Relaxed structures: Ge2Si

Shear strain was applied to Ge2Si between [001] and [110]. The strain is the decrease of the right angle between them, in hundredths of a radian. Indices refer to the conventional cell of the ordered crystal (I-4m2). On the cubic axes of the simpler crystal in which Si and Ge aren't told apart, [001] is of the type <100> and [110] is of the type <100>. Only the atoms relaxed in the strained cells.

Ge2Si (I-4m2), relaxed in vdW-DF-cx (SIESTA):
{"group": "I-4m2", "cell": {"a": 4.006, "c": 16.914}, "sites": [["Ge", "2a", 0, 0, 0], ["Ge", "2c", 0, 0.5, 0.25], ["Ge", "4e", 0, 0, 0.3361], ["Si", "4f", 0, 0.5, 0.5822]]}

Ge2Si (I-4m2), +1.5% shear strain between [001] and [110], relaxed in r2SCAN (VASP):
{"group": "C2", "cell": {"a": 5.592, "b": 5.592, "c": 8.775, "beta": 107.72}, "sites": [["Ge", "2a", 0, 0.4986, 0], ["Ge", "2b", 0, 0.2516, 0.5], ["Ge", "4c", 0.1639, 0.9993, 0.3284], ["Si", "4c", 0.1676, 0.7506, 0.8353]]}

Ge2Si (I-4m2), +1.5% shear strain between [001] and [110], relaxed in PBEsol (Quantum ESPRESSO):
{"group": "C2", "cell": {"a": 5.59, "b": 5.59, "c": 8.762, "beta": 107.74}, "sites": [["Ge", "2a", 0, 0.499, 0], ["Ge", "2b", 0, 0.2514, 0.5], ["Ge", "4c", 0.1639, 0.999, 0.3283], ["Si", "4c", 0.1679, 0.7508, 0.8354]]}

Ge2Si (I-4m2), +1.5% shear strain between [001] and [110], relaxed in vdW-DF-cx (SIESTA):
{"group": "C2", "cell": {"a": 5.666, "b": 5.666, "c": 8.879, "beta": 107.74}, "sites": [["Ge", "2a", 0, 0.499, 0], ["Ge", "2b", 0, 0.2518, 0.5], ["Ge", "4c", 0.1635, 0.999, 0.328], ["Si", "4c", 0.1681, 0.7506, 0.8356]]}

Ge2Si (I-4m2), +3% shear strain between [001] and [110], relaxed in r2SCAN (VASP):
{"group": "C2", "cell": {"a": 5.592, "b": 5.592, "c": 8.736, "beta": 106.94}, "sites": [["Ge", "2a", 0, 0.4978, 0], ["Ge", "2b", 0, 0.2528, 0.5], ["Ge", "4c", 0.1636, 0.9984, 0.3284], ["Si", "4c", 0.1678, 0.7513, 0.8353]]}

Ge2Si (I-4m2), +3% shear strain between [001] and [110], relaxed in PBEsol (Quantum ESPRESSO):
{"group": "C2", "cell": {"a": 5.59, "b": 5.59, "c": 8.723, "beta": 106.96}, "sites": [["Ge", "2a", 0, 0.498, 0], ["Ge", "2b", 0, 0.2527, 0.5], ["Ge", "4c", 0.1636, 0.9981, 0.3283], ["Si", "4c", 0.168, 0.7515, 0.8354]]}

Ge2Si (I-4m2), +3% shear strain between [001] and [110], relaxed in vdW-DF-cx (SIESTA):
{"group": "C2", "cell": {"a": 5.666, "b": 5.666, "c": 8.839, "beta": 106.97}, "sites": [["Ge", "2a", 0, 0.4978, 0], ["Ge", "2b", 0, 0.253, 0.5], ["Ge", "4c", 0.1636, 0.9981, 0.3279], ["Si", "4c", 0.1679, 0.7515, 0.8356]]}

Ge2Si (I-4m2), +4.5% shear strain between [001] and [110], relaxed in r2SCAN (VASP):
{"group": "C2", "cell": {"a": 5.593, "b": 5.592, "c": 8.697, "beta": 106.16}, "sites": [["Ge", "2a", 0, 0.4971, 0], ["Ge", "2b", 0, 0.2541, 0.5], ["Ge", "4c", 0.1632, 0.9974, 0.3284], ["Si", "4c", 0.1681, 0.7521, 0.8353]]}

Ge2Si (I-4m2), +4.5% shear strain between [001] and [110], relaxed in PBEsol (Quantum ESPRESSO):
{"group": "C2", "cell": {"a": 5.591, "b": 5.59, "c": 8.684, "beta": 106.18}, "sites": [["Ge", "2a", 0, 0.497, 0], ["Ge", "2b", 0, 0.2541, 0.5], ["Ge", "4c", 0.1633, 0.9972, 0.3283], ["Si", "4c", 0.1682, 0.7523, 0.8354]]}

Ge2Si (I-4m2), +4.5% shear strain between [001] and [110], relaxed in vdW-DF-cx (SIESTA):
{"group": "C2", "cell": {"a": 5.667, "b": 5.666, "c": 8.8, "beta": 106.19}, "sites": [["Ge", "2a", 0, 0.497, 0], ["Ge", "2b", 0, 0.2542, 0.5], ["Ge", "4c", 0.1634, 0.997, 0.328], ["Si", "4c", 0.1682, 0.7523, 0.8356]]}
